InVGe2 (P63mc)

The starting structure is that of SiC (P6_3mc), with Si replaced by equal parts of In and V and C replaced by Ge in one ordered arrangement.

Method
PBE: plane-wave DFT (GPAW), gave the structure
PET-OMat-S: machine-learned potential, relaxed for itself

Computing times, on virtual CPUs of a shared server
Method | k-points | One run
PBE (GPAW) | 11×11×3 | 1.7 min on 4 CPUs
PET-OMat-S | n/a | under 1 s on 1 CPU
One run is the wall time to compute the 8-atom cell from scratch, at fixed geometry with those k-points, plus any analysis of its bands, orbitals and charges, which differs between methods.

A machine-learned potential finds that this structure, once disturbed, distorts and gains at least 57 meV per atom. The density of states is a broadened average over interpolated bands, and can be 20% or more from the value at the Fermi level itself. The spins were started parallel, and another order may lie lower.

Properties
Property | Method and value
Formation energy (eV/atom) | PBE gives 0.310, PET-OMat-S gives 0.303
Spin moment per atom (μB) | PBE gives 0.22
Volume per atom (Å³) | PBE gives 20.36, PET-OMat-S gives 20.53
Density of states at E_F (states/eV per atom) | PBE gives 0.71

It has no band gap in PBE, and the states at the Fermi level are mainly V d.

Stability
At 0 K, PET-OMat-S finds a vibration that is very soft or unstable. In PBE it is unstable against its elements.

Structure
The crystal is hexagonal (P63mc). Its primitive cell in fractional coordinates:
a, b, c = 3.571, 3.571, 14.749 Å; α, β, γ = 90°, 90°, 120°
V 0.6667 0.3333 0.0072
V 0.3333 0.6667 0.5072
Ge 0.6667 0.3333 0.8089
Ge 0.3333 0.6667 0.3089
Ge 0 0 0.4133
Ge 0 0 0.9133
In 0 0 0.6466
In 0 0 0.1466